Relaxed structures from a DFT study of interstitial Ag in Ga2O3 (C2/m)

They can include metastable forms and reference structures, such as a clean host or a free molecule. Learned potentials proposed many of the starting structures, and made any amorphous part.

A periodic cell (AgGa32O48, charge +1), relaxed in HSE06:
81
Lattice="7.5168 1.5199 -5.6385 -6.1282 7.5993 -0.0024 4.7396 7.5993 5.6432" pbc="T T T"
O 3.422 6.104 -5.287
Ga 5.229 3.031 -4.63
Ga 5.284 6.089 -4.615
O 7.122 3.03 -4.367
O 0.989 7.452 -4.377
Ga 1.821 9.02 -4.182
Ga 8.114 4.541 -4.042
Ga 2.076 6.015 -4.009
O 4.943 1.473 -3.497
O 4.913 4.569 -3.481
O 5.002 7.647 -3.472
Ag 3.683 10.168 -2.927
O 2.104 9.03 -2.278
O 2.554 3.012 -2.188
O 2.515 6.05 -2.236
O 8.683 7.555 -2.227
O 2.373 12.102 -2.23
Ga 5.354 4.575 -1.714
Ga -0.746 6.009 -1.721
Ga 5.411 7.601 -1.685
Ga -0.758 9.057 -1.725
Ga 5.676 10.675 -1.472
O 0.269 4.516 -1.397
O 6.369 6.07 -1.402
O 0.202 7.529 -1.397
O 0.135 10.624 -1.413
O 6.465 9.061 -1.33
O 6.471 12.269 -1.299
Ga 2.172 4.536 -1.066
Ga 8.283 6.056 -1.078
Ga 2.11 7.535 -1.057
Ga 8.359 9.084 -1.076
Ga 2.166 1.496 -1.037
Ga 1.954 10.642 -0.933
O 4.055 4.563 -0.382
O -2.057 6.068 -0.393
O 4.029 7.627 -0.433
O -2.057 9.073 -0.367
O 10.194 9.1 -0.407
O 4.12 10.627 -0.38
O 4.04 13.622 -0.416
O 2.033 6.04 0.321
O -4.166 7.578 0.333
O 8.134 7.561 0.335
O 1.991 9.128 0.316
O 2.008 12.151 0.324
O 2.041 2.983 0.401
O 8.128 10.625 0.35
Ga -2.051 7.549 0.922
Ga 3.912 6.085 1.014
Ga 3.901 9.118 0.994
Ga -2.115 10.695 0.976
Ga 3.917 12.116 1.001
Ga 3.836 15.123 1.008
O -0.325 4.562 1.332
O 5.813 6.101 1.346
O -0.194 7.555 1.298
O -0.205 10.708 1.264
O 5.809 9.114 1.365
O 5.816 12.104 1.378
Ga 0.731 6.032 1.644
Ga 6.805 7.61 1.651
Ga 0.652 9.137 1.659
Ga 6.822 10.605 1.689
Ga 0.715 12.219 1.668
O 3.526 7.601 2.144
O 3.587 4.555 2.177
O -1.971 9.199 2.206
O 3.523 10.613 2.169
O 3.51 13.607 2.162
O 1.094 9.126 3.429
O 1.171 12.195 3.428
O 1.155 15.204 3.418
Ga 4 7.606 3.911
Ga 4.007 10.612 3.933
Ga -2.121 12.19 3.954
O 5.005 9.107 4.225
O -1.127 13.704 4.221
Ga 0.848 10.676 4.575
Ga 0.778 13.694 4.577
O 2.677 10.64 5.245

A periodic cell (AgGa32O48, charge +5), relaxed in DD-RSH-CAM:
81
Lattice="7.5168 1.5199 -5.6385 -6.1282 7.5993 -0.0024 4.7396 7.5993 5.6432" pbc="T T T"
O 3.428 6.077 -5.253
Ga 5.362 3.063 -4.651
Ga 5.318 6.05 -4.552
O 7.268 3.052 -4.324
O 1.117 7.579 -4.272
Ga 2.059 6.052 -3.99
Ga 8.134 4.615 -3.946
Ga 2.009 9.111 -3.892
O 5.062 1.514 -3.548
O 5.068 4.508 -3.393
O 4.995 7.565 -3.406
Ga 4 1.511 -2.172
O 2.653 2.868 -2.157
O 2.54 6.025 -2.219
O 8.591 7.653 -2.224
O 2.592 9.115 -2.167
O 2.535 12.194 -2.213
Ga 5.526 7.546 -1.671
Ga 5.523 10.649 -1.728
Ga 5.452 4.494 -1.608
Ga -0.678 6.133 -1.613
O 0.32 4.574 -1.406
O 6.431 6.017 -1.313
O 0.364 7.67 -1.263
O 6.392 9.108 -1.293
O 0.37 10.557 -1.267
O 6.414 12.181 -1.347
Ga 8.341 6.11 -1.065
Ga 2.313 7.538 -1.135
Ga 2.32 10.7 -1.113
Ga 2.208 4.585 -0.996
Ga 8.298 9.098 -0.966
Ga 1.795 1.515 -0.764
O -2.07 6.117 -0.37
O 4.14 7.605 -0.353
O 10.209 9.1 -0.382
O 4.145 10.612 -0.368
O 4.104 13.683 -0.366
O 4.064 4.529 -0.348
O -1.878 9.122 -0.341
Ag 0.016 9.12 0.011
O 2.002 3.036 0.374
O 2.079 6.112 0.37
O -4.129 7.628 0.387
O 8.195 7.561 0.366
O 1.899 9.118 0.361
O 8.191 10.66 0.409
O 2.085 12.124 0.388
Ga 4.349 9.126 0.785
Ga 3.934 6.056 1.018
Ga 3.913 12.219 1.04
Ga 3.979 15.167 0.996
Ga -2.306 7.538 1.133
Ga -2.299 10.703 1.155
O -0.288 4.625 1.334
O -0.356 7.684 1.285
O -0.352 10.568 1.281
O 5.823 6.067 1.427
O 5.798 12.109 1.444
O 5.999 9.09 1.465
Ga 0.69 6.147 1.629
Ga 0.692 12.106 1.631
Ga 6.894 7.51 1.66
Ga 6.878 10.674 1.676
O 3.602 4.617 2.24
O 3.49 7.773 2.178
O -2.576 9.125 2.185
Ga 2.142 9.13 2.194
O 3.484 10.485 2.196
O 3.634 13.704 2.247
O 1.119 12.135 3.414
O 1.27 15.355 3.466
O 1.081 9.127 3.57
Ga 4.004 7.567 3.989
Ga 3.987 10.73 4.004
Ga -2.045 12.189 4.009
O 4.884 9.15 4.199
O -1.044 13.731 4.218
Ga 0.841 13.62 4.621
Ga 0.775 10.673 4.666
O 2.687 10.68 5.298

A periodic cell (AgGa32O48, charge +1), relaxed in DD-RSH-CAM:
81
Lattice="7.5168 1.5199 -5.6385 -6.1282 7.5993 -0.0024 4.7396 7.5993 5.6432" pbc="T T T"
O 3.427 6.102 -5.275
Ga 5.239 3.029 -4.636
Ga 5.287 6.093 -4.62
O 7.129 3.028 -4.368
O 0.995 7.455 -4.381
Ga 1.817 9.019 -4.166
Ga 8.101 4.546 -4.043
Ga 2.067 6.016 -4.01
O 4.984 1.471 -3.5
O 4.955 4.57 -3.485
O 5.034 7.653 -3.477
Ag 3.666 10.211 -2.937
O 2.103 9.034 -2.27
O 2.512 3.013 -2.181
O 2.477 6.05 -2.231
O 8.643 7.553 -2.223
O 2.341 12.097 -2.227
Ga 5.361 4.571 -1.711
Ga -0.741 6.012 -1.719
Ga 5.419 7.599 -1.686
Ga -0.751 9.057 -1.724
Ga 5.684 10.672 -1.491
O 0.261 4.517 -1.389
O 6.363 6.067 -1.394
O 0.199 7.53 -1.39
O 0.131 10.622 -1.401
O 6.46 9.061 -1.326
O 6.467 12.264 -1.296
Ga 2.164 4.538 -1.061
Ga 8.277 6.052 -1.073
Ga 2.106 7.539 -1.054
Ga 8.351 9.083 -1.07
Ga 2.156 1.495 -1.03
Ga 1.947 10.638 -0.925
O 4.049 4.557 -0.391
O -2.064 6.072 -0.401
O 4.027 7.624 -0.444
O -2.064 9.07 -0.379
O 10.185 9.101 -0.421
O 4.126 10.626 -0.397
O 4.035 13.623 -0.428
O 2.04 6.042 0.331
O -4.166 7.58 0.349
O 8.143 7.559 0.346
O 1.997 9.133 0.328
O 2.015 12.145 0.332
O 2.041 2.981 0.414
O 8.138 10.624 0.365
Ga -2.044 7.551 0.913
Ga 3.92 6.082 1.009
Ga 3.911 9.117 0.984
Ga -2.11 10.691 0.973
Ga 3.927 12.114 0.992
Ga 3.844 15.12 1.003
O -0.322 4.566 1.323
O 5.822 6.099 1.337
O -0.19 7.557 1.29
O -0.205 10.705 1.264
O 5.819 9.112 1.356
O 5.825 12.104 1.367
Ga 0.725 6.035 1.642
Ga 6.801 7.608 1.65
Ga 0.643 9.137 1.66
Ga 6.816 10.605 1.688
Ga 0.709 12.214 1.665
O 3.568 7.6 2.138
O 3.626 4.554 2.173
O -1.973 9.19 2.198
O 3.566 10.613 2.16
O 3.548 13.605 2.157
O 1.054 9.126 3.435
O 1.134 12.197 3.431
O 1.114 15.203 3.424
Ga 4.006 7.605 3.912
Ga 4.012 10.613 3.932
Ga -2.111 12.187 3.956
O 4.995 9.107 4.235
O -1.134 13.703 4.233
Ga 0.841 10.678 4.581
Ga 0.77 13.695 4.585
O 2.67 10.64 5.233

A periodic cell (AgGa32O48, charge +2, atomic moments summing to 0.9 μB), relaxed in r2SCAN:
81
Lattice="7.5168 1.5199 -5.6385 -6.1282 7.5993 -0.0024 4.7396 7.5993 5.6432" pbc="T T T"
O 3.443 6.037 -5.299
Ga 5.54 3.072 -4.751
Ga 5.307 6.062 -4.6
O 7.362 3.071 -4.303
O 1.158 7.577 -4.335
Ga 2.127 6.071 -3.986
Ga 2.11 9.095 -3.956
O 4.923 7.578 -3.457
O 4.997 4.447 -3.438
O -0.676 9.044 -3.381
Ag 3.753 2.268 -2.834
O 2.052 3.097 -2.294
O 2.603 6.024 -2.226
O 8.692 7.625 -2.2
O 2.561 9.095 -2.189
O 2.622 12.186 -2.201
Ga -0.756 6.067 -1.688
Ga 5.414 7.603 -1.685
Ga 5.392 10.63 -1.74
Ga 5.471 4.575 -1.645
O 6.434 6.102 -1.384
Ga -0.382 9.064 -1.428
O 6.402 9.128 -1.405
O 6.42 12.123 -1.396
O 0.216 4.561 -1.343
O 0.386 7.461 -1.321
O 0.387 10.691 -1.331
Ga 8.335 6.103 -1.06
Ga 2.271 7.539 -1.061
Ga 2.272 10.658 -1.058
Ga 2.124 4.592 -1.026
Ga 8.296 9.116 -1.023
Ga 1.953 1.47 -0.924
O 4.067 4.495 -0.42
O -2.071 6.104 -0.375
O 4.088 7.552 -0.37
O -1.993 9.139 -0.441
O 4.106 10.635 -0.375
O 4.081 13.707 -0.387
O 10.207 9.121 -0.329
O 2.034 3.017 0.299
O -4.104 7.583 0.328
O 2.005 9.103 0.34
O 2.025 12.189 0.337
O 2.029 6.032 0.354
O 8.175 7.643 0.392
O 8.108 10.601 0.412
Ga 3.903 6.035 1.031
Ga -2.205 7.573 1.016
Ga 3.838 9.08 1.023
Ga -2.181 10.624 0.995
Ga 3.843 12.199 1.024
Ga 3.991 15.148 0.995
O 5.724 9.047 1.301
O 5.728 12.275 1.286
O -0.307 4.561 1.393
O 5.802 6.038 1.36
O -0.306 7.617 1.364
O -0.287 10.613 1.378
Ga 6.496 10.671 1.4
Ga 6.769 7.563 1.616
Ga 0.768 3.094 1.682
Ga 0.686 6.096 1.663
Ga 0.722 9.11 1.71
Ga 0.702 12.14 1.655
O -2.604 9.102 2.13
O 3.545 4.514 2.173
O 3.483 7.551 2.165
O 3.547 10.644 2.153
O 3.514 13.713 2.194
O 1.194 12.164 3.427
O 1.118 15.294 3.406
O 1.202 9.118 3.479
Ga 3.953 7.526 3.923
Ga 3.998 10.646 3.92
Ga -2.091 12.124 3.945
O -1.097 13.66 4.212
O 4.876 9.07 4.263
Ga 0.8 10.649 4.591
Ga 0.805 13.677 4.567
O 2.699 10.639 5.276

A periodic cell (AgGa32O48, charge +2, atomic moments summing to 0.9 μB), relaxed in r2SCAN:
81
Lattice="7.5168 1.5199 -5.6385 -6.1282 7.5993 -0.0024 4.7396 7.5993 5.6432" pbc="T T T"
O 3.421 6.057 -5.281
Ga 5.338 3.024 -4.621
Ga 5.325 6.046 -4.586
O 7.232 3.026 -4.228
O 1.103 7.622 -4.249
Ga 8.251 4.521 -3.898
Ga 2.125 6.131 -3.921
Ga 2.112 9.124 -3.921
O 4.914 1.523 -3.463
O 4.929 4.526 -3.455
O 4.891 7.532 -3.43
O 2.637 6.13 -2.169
O 8.679 7.57 -2.188
O 2.585 3.055 -2.149
O 2.603 9.131 -2.143
O 2.62 12.133 -2.138
Ga 5.423 4.534 -1.676
Ga 5.409 7.528 -1.681
Ga -0.716 9.137 -1.702
Ga 5.387 10.592 -1.679
Ga -0.705 6.133 -1.639
O 6.431 6.037 -1.353
O 0.304 7.645 -1.354
O 0.303 10.632 -1.371
O 6.289 12.157 -1.359
O 0.411 4.709 -1.277
O 6.344 9.06 -1.317
Ga 2.289 1.485 -1.021
Ga 2.295 4.614 -1.015
Ga 8.331 6.055 -1.016
Ga 2.206 7.615 -1.006
Ga 8.255 9.031 -0.998
Ga 2.2 10.632 -0.978
O -2.052 6.001 -0.359
O 10.203 9.139 -0.397
O 4.115 4.584 -0.333
O 4.112 7.599 -0.321
O -2.007 9.101 -0.341
O 4.112 10.614 -0.289
O 4.09 13.696 -0.324
O 8.166 10.642 0.33
O 2.022 3.038 0.378
O 2.066 6.138 0.401
O -4.1 7.556 0.371
O 8.186 7.561 0.364
O 1.992 9.152 0.445
O 2.074 12.119 0.435
Ga 4.179 9.088 0.938
Ga 4.021 12.226 1.038
Ga 3.924 6.105 1.076
Ga -2.284 7.53 1.057
Ga -2.275 10.654 1.055
Ga 3.944 15.203 1.054
O -0.401 7.429 1.317
O -0.389 10.666 1.331
O -0.291 4.491 1.396
O 5.826 6.098 1.425
Ga 0.374 9.03 1.42
O 5.991 9.1 1.406
O 5.931 12.196 1.363
Ga 0.648 12.149 1.641
Ga 0.714 6.005 1.676
Ga 6.919 7.556 1.718
Ga 6.895 10.667 1.722
O 3.507 4.595 2.206
O 3.621 7.723 2.247
O -2.567 9.088 2.19
O 3.595 13.687 2.228
O 4.078 10.729 2.304
Ag 2.377 9.864 2.834
O 0.677 9.006 3.371
O 1.137 12.015 3.429
O 1.252 15.141 3.478
Ga 4.112 7.59 4.033
Ga -2.154 12.18 3.965
O 5.143 9.076 4.349
Ga 4.372 10.708 4.253
O -1.068 13.642 4.255
Ga 0.832 13.629 4.606
Ga 0.588 10.647 4.736
O 2.757 10.587 5.235
